Relaxed structures from a DFT study of P on O's site in Al2O3 (R-3c)

They can include metastable forms and reference structures, such as a clean host or a free molecule. Learned potentials proposed many of the starting structures, and made any amorphous part.

A periodic cell (Al32O47P, charge -1), relaxed in r2SCAN:
80
Lattice="-4.7595 -8.2436 0 -9.5189 0 0 -4.7595 -2.7479 -8.6638" pbc="T T T"
Al -7.15 -4.11 -8.453
Al -14.263 -8.229 -8.435
Al -9.53 -8.206 -8.442
Al -11.913 -4.097 -8.389
O -8.611 -9.547 -7.693
O -13.602 -4.263 -7.656
O -11.086 -2.584 -7.689
O -13.349 -9.605 -7.594
O -15.909 -8.264 -7.611
O -11.18 -8.339 -7.603
O -13.545 -6.76 -7.579
O -8.796 -6.725 -7.593
O -10.989 -5.476 -7.552
O -6.231 -5.475 -7.608
O -8.788 -4.224 -7.593
O -6.435 -2.621 -7.613
Al -4.804 -2.691 -6.821
Al -11.903 -6.879 -6.731
Al -7.139 -6.78 -6.743
Al -9.51 -2.751 -6.742
Al -11.929 -9.614 -6.259
Al -16.512 -9.392 -6.341
Al -9.505 -5.514 -6.26
Al -14.258 -5.452 -6.243
O -14.89 -9.68 -5.46
O -7.863 -8.024 -5.452
O -10.34 -9.679 -5.426
O -12.628 -8.153 -5.41
O -15.188 -6.854 -5.419
O -10.429 -6.888 -5.414
O -12.621 -5.72 -5.381
O -7.867 -5.59 -5.422
O -10.131 -4.063 -5.373
O -5.582 -4.064 -5.407
P -12.699 -2.75 -5.414
O -8.052 -2.749 -5.416
Al -9.499 -8.289 -4.59
Al -14.266 -8.227 -4.573
Al -7.169 -4.127 -4.573
Al -11.751 -4.351 -4.494
Al -11.899 -6.962 -4.089
Al -7.144 -6.863 -4.103
Al -9.51 -2.747 -4.091
Al -4.803 -2.807 -4.011
O -6.23 -8.266 -3.28
O -8.785 -6.98 -3.254
O -10.99 -8.266 -3.224
O -13.555 -7.015 -3.239
O -11.151 -5.475 -3.221
O -6.422 -5.402 -3.23
O -8.59 -4.136 -3.239
O -6.434 -2.875 -3.22
O -8.789 -1.272 -3.239
O -4.085 -1.233 -3.176
O -3.852 -4.194 -3.138
O -11.085 -2.913 -3.143
Al -9.504 -5.513 -2.398
Al -4.771 -5.536 -2.39
Al -7.15 -1.388 -2.379
Al -2.395 -1.402 -2.443
Al -14.295 -8.264 -1.934
Al -9.529 -8.245 -1.917
Al -11.916 -4.118 -1.892
Al -7.143 -4.126 -1.922
O -12.643 -8.367 -1.091
O -7.875 -8.345 -1.083
O -5.509 -6.766 -1.112
O -10.243 -6.749 -1.093
O -12.816 -5.497 -1.084
O -8.062 -5.497 -1.085
O -10.242 -4.247 -1.075
O -5.508 -4.229 -1.057
O -7.876 -2.65 -1.085
O -3.125 -2.629 -1.077
O -10.461 -1.367 -1.095
O -5.701 -1.382 -1.074
Al -11.915 -6.875 -0.277
Al -9.529 -2.748 -0.251
Al -7.143 -6.867 -0.248
Al -4.776 -2.729 -0.234

A periodic cell (Al32O47P, charge +1), relaxed in r2SCAN:
80
Lattice="-4.7595 -8.2436 0 -9.5189 0 0 -4.7595 -2.7479 -8.6638" pbc="T T T"
Al -7.146 -4.107 -8.455
Al -14.26 -8.231 -8.43
Al -9.537 -8.186 -8.449
Al -11.83 -4.074 -8.424
O -8.616 -9.524 -7.659
O -11.056 -2.561 -7.702
O -13.365 -9.588 -7.583
O -11.189 -8.331 -7.593
O -15.904 -8.244 -7.625
O -13.548 -6.663 -7.587
O -8.772 -6.72 -7.597
O -10.971 -5.462 -7.555
O -6.137 -5.416 -7.589
O -8.772 -4.226 -7.596
O -6.484 -2.605 -7.628
O -13.297 -3.927 -7.146
Al -4.959 -2.474 -6.788
Al -11.894 -6.852 -6.729
Al -7.121 -6.774 -6.744
Al -9.497 -2.761 -6.742
Al -16.512 -9.4 -6.387
Al -11.998 -9.575 -6.251
Al -9.498 -5.522 -6.263
Al -14.274 -5.464 -6.173
P -12.672 -2.981 -5.679
O -14.955 -9.704 -5.438
O -10.362 -9.678 -5.431
O -12.661 -8.136 -5.405
O -7.856 -8.1 -5.443
O -15.2 -6.864 -5.408
O -10.433 -6.892 -5.417
O -7.863 -5.617 -5.42
O -10.135 -4.079 -5.364
O -5.603 -4.04 -5.38
O -8.069 -2.742 -5.411
O -12.618 -5.712 -5.349
Al -9.506 -8.275 -4.595
Al -14.289 -8.241 -4.552
Al -7.204 -4.141 -4.552
Al -11.71 -4.387 -4.424
Al -11.909 -6.98 -4.077
Al -7.142 -6.883 -4.091
Al -4.84 -2.87 -4.061
Al -9.509 -2.748 -4.095
O -6.225 -8.278 -3.259
O -8.784 -7.02 -3.255
O -4.025 -1.337 -3.33
O -10.971 -8.29 -3.234
O -13.557 -7.023 -3.224
O -11.152 -5.51 -3.186
O -6.435 -5.406 -3.224
O -3.846 -4.188 -3.178
O -8.609 -4.132 -3.218
O -11.151 -2.914 -3.233
O -6.455 -2.881 -3.208
O -8.797 -1.281 -3.23
Al -9.497 -5.541 -2.397
Al -4.783 -5.537 -2.397
Al -7.154 -1.387 -2.393
Al -2.398 -1.404 -2.444
Al -14.288 -8.256 -1.919
Al -9.527 -8.255 -1.936
Al -11.943 -4.136 -1.89
Al -7.145 -4.117 -1.904
O -12.639 -8.372 -1.061
O -7.873 -8.369 -1.119
O -10.232 -6.761 -1.097
O -5.513 -6.765 -1.095
O -12.835 -5.499 -1.087
O -8.073 -5.482 -1.072
O -10.274 -4.273 -1.104
O -5.504 -4.22 -1.062
O -3.096 -2.631 -1.08
O -5.675 -1.392 -1.101
O -7.897 -2.608 -1.01
O -10.41 -1.376 -1.048
Al -11.905 -6.86 -0.304
Al -7.157 -6.862 -0.266
Al -9.579 -2.84 -0.326
Al -4.753 -2.733 -0.239

A periodic cell (Al32O47P, charge +3), relaxed in r2SCAN:
80
Lattice="-4.7595 -8.2436 0 -9.5189 0 0 -4.7595 -2.7479 -8.6638" pbc="T T T"
Al -11.837 -4.214 -8.586
Al -9.575 -8.167 -8.466
Al -7.147 -4.095 -8.453
Al -14.274 -8.252 -8.404
O -8.605 -9.508 -7.661
O -13.392 -9.614 -7.555
O -15.945 -8.289 -7.616
O -11.192 -8.347 -7.574
O -13.56 -6.683 -7.586
O -8.778 -6.72 -7.596
O -10.991 -5.483 -7.565
O -6.133 -5.401 -7.573
O -8.78 -4.222 -7.587
O -6.474 -2.601 -7.608
O -11.198 -2.817 -7.415
O -13.327 -3.991 -7.314
Al -7.128 -6.734 -6.757
Al -4.924 -2.498 -6.818
Al -11.904 -6.869 -6.724
Al -9.417 -2.776 -6.665
Al -16.649 -9.275 -6.306
Al -9.495 -5.53 -6.253
Al -11.95 -9.573 -6.249
Al -14.28 -5.521 -6.176
P -12.304 -3.242 -6.209
O -15.074 -9.747 -5.436
O -10.226 -9.713 -5.417
O -12.663 -8.163 -5.395
O -7.916 -8.029 -5.4
O -15.219 -6.883 -5.416
O -10.451 -6.881 -5.41
O -7.826 -5.57 -5.432
O -5.392 -3.929 -5.403
O -8.036 -2.721 -5.385
O -12.646 -5.728 -5.35
O -10.099 -4.084 -5.322
Al -14.311 -8.259 -4.55
Al -9.529 -8.223 -4.551
Al -7.145 -4.115 -4.559
Al -11.737 -4.377 -4.416
Al -11.929 -6.973 -4.074
Al -7.151 -6.855 -4.069
Al -9.503 -2.775 -4.043
Al -4.862 -2.768 -3.976
O -6.235 -8.258 -3.257
O -6.407 -5.369 -3.261
O -3.817 -4.118 -3.291
O -11.166 -2.913 -3.253
O -4.005 -1.312 -3.317
O -10.969 -8.287 -3.244
O -13.564 -7.011 -3.221
O -8.799 -6.997 -3.221
O -11.17 -5.504 -3.173
O -8.596 -4.139 -3.203
O -6.467 -2.864 -3.222
O -8.82 -1.272 -3.242
Al -7.176 -1.369 -2.454
Al -9.511 -5.528 -2.381
Al -4.772 -5.504 -2.431
Al -2.383 -1.386 -2.433
Al -14.303 -8.234 -1.919
Al -9.523 -8.245 -1.91
Al -11.928 -4.106 -1.902
Al -7.162 -4.137 -1.911
O -12.621 -8.366 -1.052
O -7.873 -8.367 -1.103
O -5.514 -6.744 -1.089
O -8.091 -5.498 -1.06
O -12.874 -5.443 -1.127
O -10.289 -4.29 -1.089
O -5.51 -4.199 -1.088
O -7.921 -2.631 -1.059
O -3.09 -2.624 -1.082
O -10.41 -1.373 -1.051
O -5.672 -1.395 -1.102
O -10.279 -6.815 -1.009
Al -11.983 -6.784 -0.358
Al -7.164 -6.866 -0.265
Al -9.595 -2.848 -0.326
Al -4.729 -2.737 -0.237

A periodic cell (Al32O47P, atomic moments summing to 0.6 μB), relaxed in r2SCAN:
80
Lattice="-4.7595 -8.2436 0 -9.5189 0 0 -4.7595 -2.7479 -8.6638" pbc="T T T"
Al -7.158 -4.111 -8.455
Al -14.258 -8.219 -8.445
Al -9.535 -8.208 -8.446
Al -11.904 -4.101 -8.414
O -8.609 -9.556 -7.677
O -11.111 -2.587 -7.665
O -13.361 -9.603 -7.6
O -11.183 -8.342 -7.602
O -15.909 -8.248 -7.638
O -13.547 -6.737 -7.582
O -8.796 -6.727 -7.598
O -10.988 -5.472 -7.562
O -6.217 -5.456 -7.6
O -13.567 -4.201 -7.577
O -8.791 -4.225 -7.598
O -6.46 -2.617 -7.621
Al -7.141 -6.773 -6.753
Al -4.858 -2.648 -6.816
Al -11.902 -6.871 -6.739
Al -9.505 -2.755 -6.748
Al -16.488 -9.371 -6.387
Al -11.95 -9.601 -6.266
Al -9.511 -5.513 -6.27
Al -14.268 -5.46 -6.237
O -14.906 -9.681 -5.463
O -7.861 -8.056 -5.458
O -10.332 -9.699 -5.443
O -12.634 -8.14 -5.413
O -15.195 -6.857 -5.423
O -10.435 -6.886 -5.422
O -12.619 -5.689 -5.385
O -7.873 -5.603 -5.428
O -10.149 -4.063 -5.377
O -5.576 -4.046 -5.401
P -12.648 -2.739 -5.427
O -8.058 -2.75 -5.422
Al -9.51 -8.281 -4.604
Al -14.271 -8.227 -4.571
Al -7.191 -4.14 -4.572
Al -11.725 -4.377 -4.45
Al -11.901 -6.968 -4.089
Al -7.143 -6.872 -4.103
Al -9.503 -2.746 -4.093
Al -4.863 -2.85 -4.028
O -6.229 -8.271 -3.28
O -8.787 -7.004 -3.26
O -4.048 -1.296 -3.268
O -10.977 -8.284 -3.242
O -13.555 -7.012 -3.243
O -11.151 -5.496 -3.198
O -6.427 -5.401 -3.239
O -3.851 -4.183 -3.165
O -8.602 -4.141 -3.24
O -11.11 -2.909 -3.179
O -6.462 -2.878 -3.22
O -8.794 -1.271 -3.244
Al -9.499 -5.524 -2.396
Al -4.777 -5.532 -2.397
Al -7.158 -1.386 -2.388
Al -2.387 -1.399 -2.428
Al -14.294 -8.259 -1.935
Al -9.528 -8.253 -1.939
Al -11.916 -4.121 -1.88
Al -7.151 -4.124 -1.917
O -12.64 -8.366 -1.096
O -7.879 -8.358 -1.109
O -10.242 -6.761 -1.094
O -5.51 -6.767 -1.108
O -12.828 -5.497 -1.089
O -8.066 -5.496 -1.089
O -10.242 -4.237 -1.082
O -5.509 -4.228 -1.069
O -7.88 -2.637 -1.068
O -3.121 -2.631 -1.08
O -10.451 -1.366 -1.085
O -5.691 -1.382 -1.093
Al -11.916 -6.873 -0.301
Al -7.153 -6.869 -0.262
Al -9.53 -2.742 -0.24
Al -4.776 -2.733 -0.243

A periodic cell (Al32O47P, charge +2, atomic moments summing to 0.7 μB), relaxed in r2SCAN:
80
Lattice="-4.7595 -8.2436 0 -9.5189 0 0 -4.7595 -2.7479 -8.6638" pbc="T T T"
Al -9.551 -8.173 -8.463
Al -11.821 -4.113 -8.485
Al -7.151 -4.105 -8.457
Al -14.261 -8.234 -8.422
O -8.611 -9.508 -7.665
O -13.378 -9.596 -7.571
O -11.186 -8.341 -7.585
O -15.917 -8.245 -7.629
O -13.55 -6.667 -7.585
O -8.775 -6.717 -7.6
O -10.979 -5.466 -7.56
O -6.132 -5.405 -7.58
O -8.779 -4.223 -7.594
O -11.118 -2.611 -7.618
O -6.49 -2.606 -7.626
O -13.302 -3.946 -7.208
Al -7.129 -6.754 -6.753
Al -4.954 -2.454 -6.838
Al -11.893 -6.859 -6.729
Al -9.485 -2.763 -6.723
Al -16.555 -9.339 -6.372
Al -11.984 -9.581 -6.251
Al -9.502 -5.522 -6.262
Al -14.279 -5.504 -6.172
P -12.567 -3.113 -5.878
O -15.013 -9.724 -5.433
O -10.295 -9.709 -5.427
O -12.66 -8.154 -5.4
O -7.877 -8.082 -5.434
O -15.21 -6.877 -5.412
O -10.438 -6.892 -5.415
O -12.627 -5.722 -5.351
O -7.848 -5.597 -5.428
O -10.142 -4.081 -5.354
O -5.505 -3.995 -5.381
O -8.063 -2.738 -5.405
Al -9.509 -8.256 -4.582
Al -7.177 -4.13 -4.556
Al -14.297 -8.253 -4.549
Al -11.722 -4.397 -4.395
Al -11.915 -6.987 -4.076
Al -7.143 -6.875 -4.085
Al -9.509 -2.763 -4.08
Al -4.857 -2.824 -4.014
O -6.229 -8.272 -3.259
O -4.011 -1.34 -3.339
O -10.964 -8.298 -3.243
O -13.56 -7.021 -3.227
O -8.787 -7.016 -3.245
O -11.157 -5.522 -3.172
O -6.423 -5.391 -3.242
O -3.83 -4.158 -3.231
O -8.603 -4.136 -3.215
O -11.16 -2.922 -3.243
O -6.466 -2.873 -3.212
O -8.808 -1.282 -3.237
Al -9.498 -5.54 -2.39
Al -4.776 -5.527 -2.415
Al -7.167 -1.379 -2.412
Al -2.39 -1.4 -2.443
Al -14.296 -8.248 -1.922
Al -9.526 -8.248 -1.927
Al -11.934 -4.128 -1.882
Al -7.152 -4.123 -1.905
O -12.637 -8.369 -1.063
O -7.874 -8.371 -1.118
O -10.244 -6.78 -1.062
O -5.514 -6.756 -1.095
O -12.849 -5.484 -1.104
O -8.078 -5.487 -1.069
O -10.275 -4.279 -1.1
O -5.502 -4.21 -1.079
O -3.094 -2.63 -1.082
O -5.672 -1.389 -1.103
O -7.899 -2.611 -1.021
O -10.411 -1.377 -1.049
Al -7.162 -6.864 -0.27
Al -11.928 -6.843 -0.315
Al -9.581 -2.842 -0.329
Al -4.746 -2.732 -0.237

A periodic cell (Al32O47P, charge +5), relaxed in r2SCAN:
80
Lattice="-4.7595 -8.2436 0 -9.5189 0 0 -4.7595 -2.7479 -8.6638" pbc="T T T"
Al -14.263 -8.236 -8.417
Al -9.556 -8.215 -8.404
Al -7.139 -4.091 -8.428
O -13.358 -9.58 -7.564
O -15.935 -8.342 -7.611
O -11.171 -8.345 -7.553
O -13.557 -6.69 -7.559
O -8.842 -6.709 -7.572
O -6.17 -5.434 -7.563
O -8.824 -4.247 -7.569
O -6.47 -2.61 -7.579
O -8.546 -9.642 -7.516
O -11.182 -2.833 -7.455
O -11.233 -5.253 -7.391
O -13.322 -4.072 -7.429
Al -4.904 -2.661 -6.783
Al -11.94 -6.941 -6.711
Al -7.138 -6.822 -6.74
Al -9.395 -2.714 -6.743
P -11.922 -3.992 -6.399
Al -16.588 -9.42 -6.303
Al -11.912 -9.585 -6.239
Al -9.439 -5.556 -6.217
Al -14.366 -5.525 -6.211
O -10.369 -4.114 -5.45
O -15.039 -9.771 -5.425
O -10.186 -9.755 -5.406
O -12.642 -8.097 -5.391
O -7.877 -8.103 -5.419
O -15.218 -6.88 -5.408
O -10.473 -6.85 -5.418
O -7.835 -5.597 -5.412
O -12.625 -5.467 -5.441
O -5.402 -3.945 -5.413
O -8.089 -2.749 -5.405
Al -14.302 -8.223 -4.552
Al -9.499 -8.231 -4.569
Al -7.161 -4.125 -4.556
Al -11.893 -4.18 -4.193
Al -7.141 -6.856 -4.051
Al -11.875 -6.93 -4.027
Al -9.51 -2.699 -4.038
Al -4.891 -2.735 -3.966
O -10.943 -8.277 -3.269
O -13.547 -6.932 -3.258
O -8.654 -4.13 -3.272
O -6.497 -2.865 -3.253
O -3.992 -1.306 -3.302
O -8.814 -1.216 -3.269
O -6.215 -8.231 -3.237
O -8.801 -6.989 -3.242
O -11.205 -5.441 -3.15
O -6.419 -5.351 -3.24
O -3.869 -4.061 -3.199
O -11.158 -2.859 -3.217
Al -7.174 -1.354 -2.551
Al -9.509 -5.514 -2.39
Al -4.795 -5.489 -2.387
Al -2.372 -1.347 -2.401
Al -14.305 -8.208 -1.922
Al -9.507 -8.232 -1.925
Al -7.169 -4.126 -1.914
Al -11.901 -4.114 -1.757
O -7.873 -8.36 -1.084
O -12.612 -8.306 -1.125
O -5.489 -6.73 -1.055
O -8.083 -5.484 -1.074
O -10.259 -4.271 -1.053
O -7.927 -2.619 -1.115
O -3.055 -2.608 -1.055
O -5.665 -1.405 -1.126
O -10.266 -6.802 -1.03
O -12.884 -5.443 -1.042
O -5.54 -4.167 -1.022
O -10.396 -1.347 -1.031
Al -7.158 -6.856 -0.264
Al -11.945 -6.788 -0.326
Al -9.566 -2.807 -0.295
Al -4.671 -2.721 -0.302
Al -7.144 -1.366 -0.106

A periodic cell (Al32O47P, charge +4, atomic moments summing to 0.7 μB), relaxed in r2SCAN:
80
Lattice="-4.7595 -8.2436 0 -9.5189 0 0 -4.7595 -2.7479 -8.6638" pbc="T T T"
Al -14.27 -8.24 -8.406
Al -9.562 -8.197 -8.434
Al -7.152 -4.097 -8.45
O -13.375 -9.59 -7.559
O -8.569 -9.579 -7.565
O -15.941 -8.297 -7.61
O -11.179 -8.346 -7.56
O -13.558 -6.667 -7.577
O -8.79 -6.727 -7.589
O -11.012 -5.465 -7.575
O -6.135 -5.4 -7.566
O -8.791 -4.227 -7.579
O -6.488 -2.606 -7.601
O -11.152 -2.823 -7.49
O -13.286 -3.985 -7.354
Al -7.141 -6.739 -6.752
Al -4.958 -2.57 -6.788
Al -11.903 -6.865 -6.732
Al -9.377 -2.744 -6.7
Al -16.611 -9.273 -6.276
Al -9.509 -5.526 -6.263
P -12.153 -3.389 -6.333
Al -11.938 -9.552 -6.245
Al -14.305 -5.535 -6.174
O -15.056 -9.741 -5.443
O -10.209 -9.727 -5.408
O -12.661 -8.121 -5.399
O -7.913 -8.036 -5.394
O -15.231 -6.878 -5.41
O -10.463 -6.86 -5.407
O -12.649 -5.635 -5.357
O -7.855 -5.564 -5.432
O -10.231 -4.042 -5.375
O -5.381 -3.923 -5.419
O -8.054 -2.719 -5.392
Al -9.528 -8.217 -4.554
Al -7.161 -4.116 -4.561
Al -14.308 -8.237 -4.543
Al -11.795 -4.343 -4.305
Al -11.918 -6.958 -4.064
Al -7.157 -6.855 -4.058
Al -4.875 -2.759 -3.956
Al -9.518 -2.746 -4.047
O -10.965 -8.284 -3.259
O -6.231 -8.252 -3.25
O -6.415 -5.366 -3.261
O -3.829 -4.107 -3.261
O -8.824 -1.255 -3.256
O -3.998 -1.313 -3.318
O -13.562 -6.991 -3.225
O -8.803 -6.998 -3.222
O -8.629 -4.14 -3.239
O -11.179 -2.907 -3.25
O -6.485 -2.872 -3.24
O -11.181 -5.504 -3.144
Al -7.179 -1.365 -2.498
Al -9.509 -5.53 -2.378
Al -4.786 -5.506 -2.407
Al -2.384 -1.377 -2.423
Al -14.301 -8.234 -1.914
Al -9.516 -8.246 -1.916
Al -7.165 -4.143 -1.92
Al -11.929 -4.116 -1.834
O -12.611 -8.37 -1.07
O -7.873 -8.368 -1.097
O -5.499 -6.753 -1.063
O -12.877 -5.463 -1.082
O -8.088 -5.493 -1.066
O -10.285 -4.292 -1.075
O -5.511 -4.212 -1.085
O -7.933 -2.643 -1.094
O -3.087 -2.626 -1.066
O -5.66 -1.417 -1.138
O -10.268 -6.818 -1.008
O -10.408 -1.374 -1.048
Al -7.163 -6.863 -0.264
Al -11.96 -6.806 -0.344
Al -9.593 -2.843 -0.326
Al -4.727 -2.753 -0.248
Al -7.071 -1.489 -0.011

A periodic cell (Al32O47P, charge +7), relaxed in r2SCAN:
80
Lattice="-4.7595 -8.2436 0 -9.5189 0 0 -4.7595 -2.7479 -8.6638" pbc="T T T"
Al -9.564 -8.255 -8.426
Al -14.251 -8.213 -8.44
Al -11.894 -4.159 -8.418
Al -7.168 -4.128 -8.241
O -15.951 -8.217 -7.713
O -8.615 -9.681 -7.634
O -11.187 -8.393 -7.579
O -13.562 -6.741 -7.579
O -10.971 -5.512 -7.575
O -6.154 -5.423 -7.554
O -11.149 -2.63 -7.609
O -6.507 -2.618 -7.569
O -13.44 -9.609 -7.537
O -8.783 -6.836 -7.522
O -8.801 -4.319 -7.546
O -13.494 -4.177 -7.504
Al -4.897 -2.757 -6.877
Al -16.598 -9.487 -6.752
Al -11.902 -6.889 -6.779
Al -7.092 -6.736 -6.845
Al -9.492 -2.844 -6.835
Al -11.931 -9.615 -6.278
Al -14.242 -5.495 -6.257
Al -9.55 -5.543 -6.264
O -10.146 -9.82 -5.405
O -15.335 -9.595 -5.354
O -7.86 -8.57 -5.351
O -12.586 -8.156 -5.411
O -15.275 -6.903 -5.394
O -10.454 -6.877 -5.397
O -12.633 -5.673 -5.397
O -7.878 -5.66 -5.427
O -10.31 -3.956 -5.397
O -5.428 -3.99 -5.416
O -8.131 -2.737 -5.435
Al -9.636 -8.244 -4.596
Al -14.151 -8.119 -4.602
Al -7.154 -4.112 -4.6
Al -11.813 -4.4 -4.505
P -7.021 -9.434 -4.266
Al -11.878 -6.943 -4.068
Al -7.169 -6.669 -4.055
Al -9.398 -2.8 -4.083
Al -4.913 -2.86 -4.029
O -11.226 -2.53 -3.477
O -3.7 -1.447 -3.456
O -6.444 -8.325 -3.317
O -8.779 -7.073 -3.285
O -6.386 -5.324 -3.257
O -8.594 -4.164 -3.277
O -3.745 -4.083 -3.32
O -6.478 -2.863 -3.251
O -8.868 -1.233 -3.294
O -10.916 -8.32 -3.244
O -13.58 -7.011 -3.246
O -11.164 -5.406 -3.196
Al -9.491 -5.498 -2.406
Al -4.788 -5.516 -2.403
Al -7.156 -1.408 -2.396
Al -2.426 -1.443 -1.961
Al -14.217 -8.265 -1.856
Al -7.148 -4.124 -1.884
Al -9.588 -8.175 -1.826
Al -11.942 -4.244 -1.789
O -10.253 -4.173 -1.158
O -12.59 -8.404 -1.123
O -5.541 -6.819 -1.133
O -10.264 -6.706 -1.107
O -12.899 -5.561 -1.118
O -8.082 -5.513 -1.097
O -5.481 -4.26 -1.096
O -7.874 -2.63 -1.082
O -5.636 -1.403 -1.119
O -7.95 -8.389 -1.026
O -3.103 -2.741 -1.001
O -10.431 -1.351 -1.037
Al -11.92 -6.901 -0.47
Al -7.165 -6.861 -0.253
Al -9.499 -2.759 -0.244
Al -4.802 -2.794 -0.226

A periodic cell (Al32O47P, charge +6, atomic moments summing to 0.5 μB), relaxed in r2SCAN:
80
Lattice="-4.7595 -8.2436 0 -9.5189 0 0 -4.7595 -2.7479 -8.6638" pbc="T T T"
Al -14.26 -8.217 -8.433
Al -9.56 -8.25 -8.43
Al -11.893 -4.153 -8.418
Al -7.17 -4.133 -8.263
O -15.96 -8.26 -7.689
O -8.625 -9.676 -7.625
O -11.183 -8.387 -7.579
O -13.561 -6.742 -7.576
O -10.971 -5.509 -7.579
O -6.168 -5.439 -7.554
O -8.804 -4.299 -7.55
O -11.153 -2.632 -7.606
O -6.501 -2.623 -7.568
O -13.429 -9.609 -7.54
O -8.782 -6.818 -7.544
O -13.503 -4.182 -7.512
Al -4.894 -2.758 -6.863
Al -11.9 -6.883 -6.774
Al -7.098 -6.768 -6.821
Al -9.5 -2.825 -6.81
Al -16.629 -9.525 -6.69
Al -11.926 -9.613 -6.271
Al -14.246 -5.498 -6.251
Al -9.545 -5.53 -6.267
O -10.153 -9.804 -5.408
O -15.235 -9.584 -5.362
O -7.847 -8.398 -5.353
O -12.593 -8.148 -5.409
O -15.248 -6.887 -5.399
O -10.454 -6.869 -5.404
O -7.88 -5.659 -5.426
O -12.627 -5.649 -5.397
O -10.291 -3.959 -5.398
O -5.43 -3.986 -5.415
O -8.113 -2.74 -5.424
Al -9.62 -8.23 -4.597
Al -14.178 -8.15 -4.6
Al -7.155 -4.137 -4.589
Al -11.818 -4.347 -4.507
P -16.618 -9.588 -4.372
Al -11.89 -6.928 -4.076
Al -7.173 -6.745 -4.08
Al -9.394 -2.79 -4.075
Al -4.905 -2.846 -4.037
O -6.467 -8.425 -3.378
O -11.2 -2.594 -3.429
O -3.754 -1.434 -3.435
O -10.923 -8.31 -3.25
O -8.791 -7.058 -3.268
O -6.404 -5.363 -3.263
O -8.596 -4.161 -3.265
O -3.767 -4.09 -3.31
O -8.844 -1.24 -3.272
O -13.592 -7.019 -3.247
O -11.171 -5.394 -3.204
O -6.47 -2.874 -3.247
Al -9.498 -5.499 -2.402
Al -4.794 -5.519 -2.412
Al -7.146 -1.406 -2.395
Al -2.396 -1.401 -2.013
Al -14.202 -8.266 -1.856
Al -7.152 -4.129 -1.888
Al -9.577 -8.175 -1.841
Al -11.946 -4.218 -1.807
O -12.58 -8.392 -1.113
O -5.541 -6.821 -1.134
O -10.262 -6.711 -1.103
O -12.891 -5.552 -1.117
O -8.084 -5.508 -1.087
O -5.483 -4.259 -1.1
O -10.26 -4.181 -1.14
O -7.872 -2.629 -1.077
O -5.635 -1.399 -1.123
O -7.938 -8.379 -1.034
O -3.095 -2.704 -1.023
O -10.424 -1.344 -1.033
Al -11.91 -6.886 -0.434
Al -7.167 -6.862 -0.247
Al -9.502 -2.757 -0.237
Al -4.792 -2.786 -0.231

A periodic cell (Al32O47P, charge +7), relaxed in r2SCAN:
80
Lattice="-4.7595 -8.2436 0 -9.5189 0 0 -4.7595 -2.7479 -8.6638" pbc="T T T"
Al -18.869 -10.873 -8.483
Al -11.639 -4.124 -8.485
Al -14.223 -8.241 -8.412
Al -9.447 -8.146 -8.4
Al -7.144 -4.183 -8.443
O -13.283 -9.647 -7.604
O -8.513 -9.525 -7.649
O -11.125 -8.389 -7.615
O -15.866 -8.287 -7.623
O -13.489 -6.672 -7.585
O -6.115 -5.461 -7.59
O -8.723 -4.232 -7.551
O -11.135 -2.625 -7.591
O -8.732 -6.732 -7.545
O -10.916 -5.48 -7.548
O -6.238 -2.767 -7.398
O -13.577 -3.644 -6.97
Al -11.825 -6.861 -6.74
Al -7.104 -6.821 -6.714
Al -9.484 -2.777 -6.726
Al -16.534 -9.471 -6.416
Al -12 -9.539 -6.272
Al -14.234 -5.658 -6.195
P -5.252 -3.024 -6.173
Al -9.486 -5.532 -6.134
O -10.133 -9.928 -5.484
O -15.003 -9.764 -5.462
O -7.849 -8.213 -5.422
O -12.621 -8.11 -5.44
O -10.413 -6.951 -5.404
O -15.209 -6.918 -5.413
O -12.597 -5.595 -5.41
O -7.842 -5.637 -5.362
O -10.248 -4.026 -5.391
O -8 -2.749 -5.408
O -5.6 -4.197 -5.306
Al -14.276 -8.284 -4.678
Al -9.451 -8.308 -4.537
Al -11.79 -4.289 -4.45
Al -7.227 -4.163 -4.431
Al -11.847 -6.95 -4.089
Al -7.125 -6.882 -4.073
Al -9.527 -2.768 -4.109
O -6.2 -8.281 -3.279
O -13.524 -7.01 -3.284
O -3.788 -4.132 -3.266
O -11.171 -2.867 -3.264
O -8.79 -1.287 -3.285
O -10.958 -8.318 -3.246
O -8.753 -7.025 -3.227
O -11.147 -5.455 -3.219
O -6.395 -5.431 -3.155
O -8.611 -4.11 -3.204
O -6.449 -2.888 -3.164
O -4.007 -1.282 -3.217
Al -4.761 -2.781 -2.632
Al -4.695 -5.544 -2.471
Al -7.185 -1.387 -2.465
Al -2.367 -1.358 -2.495
Al -9.489 -5.53 -2.424
Al -14.272 -8.267 -2.201
Al -9.448 -8.204 -1.914
Al -11.843 -4.172 -1.908
Al -7.161 -4.112 -1.869
O -5.394 -4.125 -1.155
O -3.119 -2.64 -1.152
O -5.55 -1.462 -1.152
O -10.178 -6.774 -1.074
O -12.828 -5.491 -1.117
O -8.062 -5.448 -1.064
O -10.234 -4.271 -1.104
O -7.749 -8.382 -1.045
O -12.672 -8.336 -0.98
O -5.421 -6.915 -0.973
O -7.837 -2.56 -0.98
O -10.208 -1.25 -0.863
Al -11.796 -6.768 -0.307
Al -7.183 -6.785 -0.326
Al -9.512 -2.885 -0.308
Al -4.674 -2.752 -0.036
